Relaxed structures: TiIr3

Films of TiIr3 with (111) faces were cut to different thicknesses. Each has the bulk's composition, and bare surfaces. The in-plane lattice was held at the bulk's, and all atoms relaxed.

TiIr3 (Pm-3m), relaxed in OFR2 (VASP):
{"group": "Pm-3m", "cell": {"a": 3.842}, "sites": [["Ir", "3c", 0, 0.5, 0.5], ["Ti", "1a", 0, 0, 0]]}

TiIr3 (Pm-3m), relaxed in optB88-vdW (CP2K):
{"group": "Pm-3m", "cell": {"a": 3.875}, "sites": [["Ir", "3c", 0, 0.5, 0.5], ["Ti", "1a", 0, 0, 0]]}

The (111) surface of TiIr3 (Pm-3m), 4.4 Å film, relaxed in r2SCAN (our DFT code):
8
Lattice="5.4459 0 0 -2.723 4.7163 0 0 0 15.213" pbc="T T F"
Ir 0 1.632 6.577
Ti 2.723 1.572 6.565
Ir -1.31 3.9 6.577
Ir 1.31 3.9 6.577
Ir 1.413 0.816 8.637
Ir 4.033 0.816 8.637
Ti 0 3.144 8.649
Ir 2.723 3.084 8.637

The (111) surface of TiIr3 (Pm-3m), 4.4 Å film, relaxed in PBEsol (our DFT code):
8
Lattice="5.4208 0 0 -2.7104 4.6945 0 0 0 15.213" pbc="T T F"
Ir 0 1.623 6.581
Ti 2.71 1.565 6.56
Ir -1.305 3.883 6.581
Ir 1.305 3.883 6.581
Ir 1.406 0.812 8.632
Ir 4.015 0.812 8.632
Ir 2.71 3.071 8.632
Ti 0 3.13 8.653

The (111) surface of TiIr3 (Pm-3m), 4.4 Å film, relaxed in r2SCAN+rVV10 (our DFT code):
8
Lattice="5.4306 0 0 -2.7153 4.7031 0 0 0 15.213" pbc="T T F"
Ir 0 1.626 6.577
Ti 2.715 1.568 6.562
Ir -1.307 3.89 6.577
Ir 1.308 3.89 6.577
Ir 1.408 0.813 8.636
Ir 4.023 0.813 8.636
Ir 2.715 3.077 8.636
Ti 0 3.135 8.651

The (111) surface of TiIr3 (Pm-3m), 4.4 Å film, relaxed in optB88-vdW (CP2K):
8
Lattice="5.4794 0 0 -2.7397 4.7453 0 0 0 15.213" pbc="T T F"
Ir 0 1.641 6.566
Ti 2.74 1.582 6.554
Ir -1.319 3.925 6.566
Ir 1.319 3.925 6.566
Ir 1.421 0.821 8.647
Ir 4.058 0.821 8.647
Ir 2.74 3.104 8.647
Ti 0 3.164 8.659

The (111) surface of TiIr3 (Pm-3m), 6.6 Å film, relaxed in r2SCAN (our DFT code):
12
Lattice="5.4459 0 0 -2.723 4.7163 0 0 0 17.426" pbc="T T F"
Ir 0 1.598 6.562
Ti 2.723 1.572 6.569
Ir -1.339 3.917 6.562
Ir 1.339 3.917 6.562
Ir 1.361 0.786 8.713
Ir 4.084 0.786 8.713
Ti 0 3.144 8.713
Ir 2.723 3.144 8.713
Ti 0 0 10.857
Ir -1.339 2.371 10.864
Ir 1.339 2.371 10.864
Ir 0 4.691 10.864

The (111) surface of TiIr3 (Pm-3m), 6.6 Å film, relaxed in PBEsol (our DFT code):
12
Lattice="5.4208 0 0 -2.7104 4.6945 0 0 0 17.426" pbc="T T F"
Ir 0 1.59 6.57
Ti 2.71 1.565 6.569
Ir -1.334 3.9 6.57
Ir 1.334 3.9 6.57
Ir 1.355 0.782 8.713
Ir 4.066 0.782 8.713
Ti 0 3.13 8.713
Ir 2.71 3.13 8.713
Ti 0 0 10.857
Ir -1.334 2.36 10.856
Ir 1.334 2.36 10.856
Ir 0 4.67 10.856

The (111) surface of TiIr3 (Pm-3m), 6.6 Å film, relaxed in r2SCAN+rVV10 (our DFT code):
12
Lattice="5.4306 0 0 -2.7153 4.7031 0 0 0 17.426" pbc="T T F"
Ir 0 1.593 6.565
Ti 2.715 1.568 6.568
Ir -1.336 3.907 6.565
Ir 1.336 3.907 6.565
Ir 1.358 0.784 8.713
Ir 4.073 0.784 8.713
Ti 0 3.135 8.713
Ir 2.715 3.135 8.713
Ti 0 0 10.858
Ir -1.336 2.364 10.861
Ir 1.336 2.364 10.861
Ir 0 4.678 10.861

The (111) surface of TiIr3 (Pm-3m), 6.6 Å film, relaxed in optB88-vdW (CP2K):
12
Lattice="5.4794 0 0 -2.7397 4.7453 0 0 0 17.426" pbc="T T F"
Ir 0 1.608 6.545
Ir -1.347 3.941 6.545
Ir 1.347 3.941 6.545
Ti 2.74 1.582 6.551
Ir 1.37 0.791 8.713
Ir 4.11 0.791 8.713
Ti 0 3.164 8.713
Ir 2.74 3.164 8.713
Ti 0 0 10.875
Ir -1.347 2.386 10.881
Ir 1.347 2.386 10.881
Ir 0 4.719 10.881

The (111) surface of TiIr3 (Pm-3m), 8.9 Å film, relaxed in r2SCAN (our DFT code):
16
Lattice="5.4459 0 0 -2.723 4.7163 0 0 0 19.639" pbc="T T F"
Ir 0 1.593 6.541
Ir -1.343 3.92 6.541
Ir 1.343 3.92 6.541
Ti 2.723 1.572 6.594
Ti 0 3.144 8.627
Ir 1.369 0.79 8.719
Ir 4.077 0.79 8.719
Ir 2.723 3.136 8.719
Ir 2.723 0.009 10.92
Ir 1.369 2.354 10.92
Ir 4.077 2.354 10.92
Ti 0 0 11.012
Ti 2.723 1.572 13.045
Ir 0 1.551 13.098
Ir -1.38 3.941 13.098
Ir 1.38 3.941 13.098

The (111) surface of TiIr3 (Pm-3m), 8.9 Å film, relaxed in PBEsol (our DFT code):
16
Lattice="5.4208 0 0 -2.7104 4.6945 0 0 0 19.639" pbc="T T F"
Ir 0 1.587 6.557
Ti 2.71 1.565 6.595
Ir -1.336 3.901 6.557
Ir 1.336 3.901 6.557
Ti 0 3.13 8.639
Ir 1.361 0.786 8.725
Ir 4.059 0.786 8.725
Ir 2.71 3.122 8.725
Ir 2.71 0.007 10.914
Ir 1.361 2.344 10.914
Ir 4.059 2.344 10.914
Ti 0 0 11
Ti 2.71 1.565 13.044
Ir 0 1.543 13.082
Ir -1.374 3.923 13.082
Ir 1.374 3.923 13.082

The (111) surface of TiIr3 (Pm-3m), 8.9 Å film, relaxed in r2SCAN+rVV10 (our DFT code):
16
Lattice="5.4306 0 0 -2.7153 4.7031 0 0 0 19.639" pbc="T T F"
Ir 0 1.589 6.548
Ir -1.34 3.909 6.548
Ir 1.34 3.909 6.548
Ti 2.715 1.568 6.594
Ti 0 3.135 8.635
Ir 1.365 0.788 8.722
Ir 4.066 0.788 8.722
Ir 2.715 3.127 8.722
Ir 2.715 0.008 10.918
Ir 1.365 2.348 10.918
Ir 4.066 2.348 10.918
Ti 0 0 11.004
Ti 2.715 1.568 13.045
Ir 0 1.547 13.091
Ir -1.376 3.93 13.091
Ir 1.376 3.93 13.091

The (111) surface of TiIr3 (Pm-3m), 8.9 Å film, relaxed in optB88-vdW (CP2K):
16
Lattice="5.4794 0 0 -2.7397 4.7453 0 0 0 19.639" pbc="T T F"
Ir 0 1.603 6.515
Ir -1.351 3.944 6.515
Ir 1.351 3.944 6.515
Ti 2.74 1.582 6.572
Ti 0 3.164 8.614
Ir 1.375 0.794 8.715
Ir 4.104 0.794 8.715
Ir 2.74 3.158 8.715
Ir 2.74 0.006 10.924
Ir 1.375 2.37 10.924
Ir 4.104 2.37 10.924
Ti 0 0 11.025
Ir 0 1.56 13.124
Ti 2.74 1.582 13.067
Ir -1.389 3.965 13.124
Ir 1.389 3.965 13.124

The (111) surface of TiIr3 (Pm-3m), 11.1 Å film, relaxed in r2SCAN (our DFT code):
20
Lattice="5.4459 0 0 -2.723 4.7163 0 0 0 21.8521" pbc="T T F"
Ir 0 1.598 6.544
Ir -1.339 3.917 6.544
Ir 1.339 3.917 6.544
Ti 2.723 1.572 6.573
Ir 1.374 0.793 8.696
Ir 4.072 0.793 8.696
Ti 0 3.144 8.682
Ir 2.723 3.13 8.696
Ti 0 0 10.926
Ir 2.723 0 10.926
Ir -1.361 2.358 10.926
Ir 1.361 2.358 10.926
Ir 0 1.586 13.156
Ti 2.723 1.572 13.17
Ir -1.349 3.923 13.156
Ir 1.349 3.923 13.156
Ir 1.384 0.799 15.308
Ir 4.062 0.799 15.308
Ti 0 3.144 15.279
Ir 2.723 3.118 15.308

The (111) surface of TiIr3 (Pm-3m), 11.1 Å film, relaxed in PBEsol (our DFT code):
20
Lattice="5.4208 0 0 -2.7104 4.6945 0 0 0 21.8521" pbc="T T F"
Ir 0 1.591 6.563
Ti 2.71 1.565 6.582
Ir -1.332 3.899 6.563
Ir 1.332 3.899 6.563
Ir 1.366 0.789 8.709
Ir 4.055 0.789 8.709
Ti 0 3.13 8.692
Ir 2.71 3.117 8.709
Ti 0 0 10.926
Ir 2.71 0 10.926
Ir -1.355 2.347 10.926
Ir 1.355 2.347 10.926
Ir 0 1.578 13.143
Ir -1.344 3.906 13.143
Ir 1.344 3.906 13.143
Ti 2.71 1.565 13.16
Ir 1.378 0.796 15.289
Ir 4.043 0.796 15.289
Ti 0 3.13 15.27
Ir 2.71 3.103 15.289

The (111) surface of TiIr3 (Pm-3m), 11.1 Å film, relaxed in OFR2 (VASP):
20
Lattice="5.4334 0 0 -2.7167 4.7054 0 0 0 21.8521" pbc="T T F"
Ir 0 1.594 6.545
Ir -1.336 3.908 6.545
Ir 1.336 3.908 6.545
Ti 2.717 1.568 6.575
Ir 1.369 0.79 8.701
Ir 4.064 0.79 8.701
Ti 0 3.137 8.679
Ir 2.717 3.125 8.701
Ti 0 0 10.926
Ir 2.717 0 10.926
Ir -1.358 2.353 10.926
Ir 1.358 2.353 10.926
Ir 0 1.581 13.151
Ti 2.717 1.568 13.173
Ir -1.348 3.915 13.151
Ir 1.348 3.915 13.151
Ir 1.381 0.797 15.307
Ir 4.053 0.797 15.307
Ti 0 3.137 15.277
Ir 2.717 3.111 15.307

The (111) surface of TiIr3 (Pm-3m), 11.1 Å film, relaxed in r2SCAN+rVV10 (our DFT code):
20
Lattice="5.4306 0 0 -2.7153 4.7031 0 0 0 21.8521" pbc="T T F"
Ir 0 1.593 6.553
Ti 2.715 1.568 6.577
Ir -1.335 3.906 6.553
Ir 1.335 3.906 6.553
Ir 1.369 0.791 8.703
Ir 4.061 0.791 8.703
Ti 0 3.135 8.689
Ir 2.715 3.122 8.703
Ti 0 0 10.926
Ir 2.715 0 10.926
Ir -1.358 2.352 10.926
Ir 1.358 2.352 10.926
Ir 0 1.581 13.149
Ir -1.346 3.913 13.149
Ir 1.346 3.913 13.149
Ti 2.715 1.568 13.163
Ir 1.38 0.797 15.299
Ir 4.051 0.797 15.299
Ti 0 3.135 15.275
Ir 2.715 3.11 15.299

The (111) surface of TiIr3 (Pm-3m), 11.1 Å film, relaxed in optB88-vdW (CP2K):
20
Lattice="5.4794 0 0 -2.7397 4.7453 0 0 0 21.8521" pbc="T T F"
Ir 0 1.609 6.512
Ti 2.74 1.582 6.539
Ir -1.346 3.941 6.512
Ir 1.346 3.941 6.512
Ir 1.381 0.797 8.685
Ir 4.099 0.797 8.685
Ti 0 3.164 8.666
Ir 2.74 3.151 8.685
Ti 0 0 10.926
Ir 2.74 0 10.926
Ir -1.37 2.373 10.926
Ir 1.37 2.373 10.926
Ir 0 1.594 13.167
Ti 2.74 1.582 13.187
Ir -1.359 3.948 13.167
Ir 1.359 3.948 13.167
Ir 1.394 0.805 15.34
Ir 4.086 0.805 15.34
Ir 2.74 3.136 15.34
Ti 0 3.164 15.313
